Relaxed structures: Ti3NbSi2Ge2

Hydrostatic pressure was applied to Ti3NbSi2Ge2. The atoms and the lattice relaxed at each pressure.

Ti3NbSi2Ge2 (Pmmm), relaxed in r2SCAN+rVV10 (VASP):
{"group": "Pmmm", "cell": {"a": 3.638, "b": 4.556, "c": 7.509}, "sites": [["Ge", "2t", 0.5, 0.5, 0.2436], ["Nb", "1g", 0, 0.5, 0.5], ["Si", "2q", 0, 0, 0.2493], ["Ti", "1b", 0.5, 0, 0], ["Ti", "1d", 0.5, 0, 0.5], ["Ti", "1e", 0, 0.5, 0]]}

Ti3NbSi2Ge2 (Pmmm), at 4 GPa, relaxed in r2SCAN (VASP):
{"group": "Pmmm", "cell": {"a": 3.612, "b": 4.486, "c": 7.474}, "sites": [["Ge", "2t", 0.5, 0.5, 0.244], ["Nb", "1g", 0, 0.5, 0.5], ["Si", "2q", 0, 0, 0.2495], ["Ti", "1b", 0.5, 0, 0], ["Ti", "1d", 0.5, 0, 0.5], ["Ti", "1e", 0, 0.5, 0]]}

Ti3NbSi2Ge2 (Pmmm), at 4 GPa, relaxed in PBEsol (GPAW):
{"group": "Pmmm", "cell": {"a": 3.583, "b": 4.412, "c": 7.486}, "sites": [["Ge", "2t", 0.5, 0.5, 0.244], ["Nb", "1g", 0, 0.5, 0.5], ["Si", "2q", 0, 0, 0.2493], ["Ti", "1b", 0.5, 0, 0], ["Ti", "1d", 0.5, 0, 0.5], ["Ti", "1e", 0, 0.5, 0]]}

Ti3NbSi2Ge2 (Pmmm), at 4 GPa, relaxed in r2SCAN+rVV10 (VASP):
{"group": "Pmmm", "cell": {"a": 3.609, "b": 4.483, "c": 7.477}, "sites": [["Ge", "2t", 0.5, 0.5, 0.2433], ["Nb", "1g", 0, 0.5, 0.5], ["Si", "2q", 0, 0, 0.2491], ["Ti", "1b", 0.5, 0, 0], ["Ti", "1d", 0.5, 0, 0.5], ["Ti", "1e", 0, 0.5, 0]]}

Ti3NbSi2Ge2 (Pmmm), at 8 GPa, relaxed in r2SCAN (VASP):
{"group": "Pmmm", "cell": {"a": 3.586, "b": 4.412, "c": 7.456}, "sites": [["Ge", "2t", 0.5, 0.5, 0.2438], ["Nb", "1g", 0, 0.5, 0.5], ["Si", "2q", 0, 0, 0.2492], ["Ti", "1b", 0.5, 0, 0], ["Ti", "1d", 0.5, 0, 0.5], ["Ti", "1e", 0, 0.5, 0]]}

Ti3NbSi2Ge2 (Pmmm), at 8 GPa, relaxed in PBEsol (GPAW):
{"group": "Pmmm", "cell": {"a": 3.557, "b": 4.339, "c": 7.472}, "sites": [["Ge", "2t", 0.5, 0.5, 0.2437], ["Nb", "1g", 0, 0.5, 0.5], ["Si", "2q", 0, 0, 0.249], ["Ti", "1b", 0.5, 0, 0], ["Ti", "1d", 0.5, 0, 0.5], ["Ti", "1e", 0, 0.5, 0]]}

Ti3NbSi2Ge2 (Pmmm), at 8 GPa, relaxed in r2SCAN+rVV10 (VASP):
{"group": "Pmmm", "cell": {"a": 3.583, "b": 4.411, "c": 7.459}, "sites": [["Ge", "2t", 0.5, 0.5, 0.243], ["Nb", "1g", 0, 0.5, 0.5], ["Si", "2q", 0, 0, 0.2488], ["Ti", "1b", 0.5, 0, 0], ["Ti", "1d", 0.5, 0, 0.5], ["Ti", "1e", 0, 0.5, 0]]}

Ti3NbSi2Ge2 (Pmmm), at 16 GPa, relaxed in r2SCAN (VASP):
{"group": "Pmmm", "cell": {"a": 3.537, "b": 4.28, "c": 7.435}, "sites": [["Ge", "2t", 0.5, 0.5, 0.2433], ["Nb", "1g", 0, 0.5, 0.5], ["Si", "2q", 0, 0, 0.2485], ["Ti", "1b", 0.5, 0, 0], ["Ti", "1d", 0.5, 0, 0.5], ["Ti", "1e", 0, 0.5, 0]]}

Ti3NbSi2Ge2 (Pmmm), at 16 GPa, relaxed in PBEsol (GPAW):
{"group": "Pmmm", "cell": {"a": 3.508, "b": 4.226, "c": 7.446}, "sites": [["Ge", "2t", 0.5, 0.5, 0.2435], ["Nb", "1g", 0, 0.5, 0.5], ["Si", "2q", 0, 0, 0.2484], ["Ti", "1b", 0.5, 0, 0], ["Ti", "1d", 0.5, 0, 0.5], ["Ti", "1e", 0, 0.5, 0]]}

Ti3NbSi2Ge2 (Pmmm), at 16 GPa, relaxed in r2SCAN+rVV10 (VASP):
{"group": "Pmmm", "cell": {"a": 3.533, "b": 4.285, "c": 7.438}, "sites": [["Ge", "2t", 0.5, 0.5, 0.2426], ["Nb", "1g", 0, 0.5, 0.5], ["Si", "2q", 0, 0, 0.2481], ["Ti", "1b", 0.5, 0, 0], ["Ti", "1d", 0.5, 0, 0.5], ["Ti", "1e", 0, 0.5, 0]]}
